Relaxed structures: WMoS3Te

One point defect at a time was put into WMoS3Te: Te-on-Mo antisite (next to 3 S and 3 Te); Te vacancy (next to 3 Mo). The perfect cell has 36 atoms. Its lattice was held, and the atoms relaxed.

WMoS3Te (P3m1), relaxed in PBE+D3(BJ) (GPAW):
{"group": "P3m1", "cell": {"a": 3.23, "c": 25.063}, "sites": [["Mo", "1a", 0, 0, 0.3931], ["Mo", "1b", "1/3", "2/3", 0.6299], ["S", "1a", 0, 0, 0.047], ["S", "1a", 0, 0, 0.5685], ["S", "1a", 0, 0, 0.6913], ["S", "1b", "1/3", "2/3", 0.4533], ["S", "1b", "1/3", "2/3", 0.8075], ["S", "1b", "1/3", "2/3", 0.9311], ["Te", "1a", 0, 0, 0.1858], ["Te", "1b", "1/3", "2/3", 0.3155], ["W", "1a", 0, 0, 0.8693], ["W", "1b", "1/3", "2/3", 0.1078]]}

A neutral Te-on-Mo antisite (next to 3 S and 3 Te) in WMoS3Te (P3m1), 36-atom cell, spin-polarized, relaxed in PBE+D3(BJ) (GPAW):
{"group": "P31m", "cell": {"a": 5.595, "c": 25.063}, "sites": [["Mo", "2b", "1/3", "2/3", 0.3924], ["Mo", "3c", 0, 0.3329, 0.633], ["S", "1a", 0, 0, 0.0423], ["S", "1a", 0, 0, 0.5712], ["S", "1a", 0, 0, 0.6943], ["S", "2b", "1/3", "2/3", 0.0423], ["S", "2b", "1/3", "2/3", 0.5719], ["S", "2b", "1/3", "2/3", 0.6943], ["S", "3c", 0, 0.3333, 0.9306], ["S", "3c", 0, 0.3333, 0.8073], ["S", "3c", 0, 0.3879, 0.4594], ["Te", "1a", 0, 0, 0.181], ["Te", "1a", 0, 0, 0.4122], ["Te", "2b", "1/3", "2/3", 0.1808], ["Te", "3c", 0, 0.3374, 0.3099], ["W", "1a", 0, 0, 0.869], ["W", "2b", "1/3", "2/3", 0.869], ["W", "3c", 0, 0.333, 0.1027]]}

A neutral Te vacancy (next to 3 Mo) in WMoS3Te (P3m1), 36-atom cell, relaxed in PBE+D3(BJ) (GPAW):
{"group": "P31m", "cell": {"a": 5.595, "c": 25.063}, "sites": [["Mo", "1a", 0, 0, 0.63], ["Mo", "2b", "1/3", "2/3", 0.63], ["Mo", "3c", 0, 0.6759, 0.3929], ["S", "1a", 0, 0, 0.4535], ["S", "1a", 0, 0, 0.8077], ["S", "1a", 0, 0, 0.9313], ["S", "2b", "1/3", "2/3", 0.4523], ["S", "2b", "1/3", "2/3", 0.8077], ["S", "2b", "1/3", "2/3", 0.9313], ["S", "3c", 0, 0.6659, 0.0471], ["S", "3c", 0, 0.6666, 0.6914], ["S", "3c", 0, 0.6667, 0.5685], ["Te", "2b", "1/3", "2/3", 0.3153], ["Te", "3c", 0, 0.6684, 0.1859], ["W", "1a", 0, 0, 0.1073], ["W", "2b", "1/3", "2/3", 0.108], ["W", "3c", 0, 0.6667, 0.8695]]}
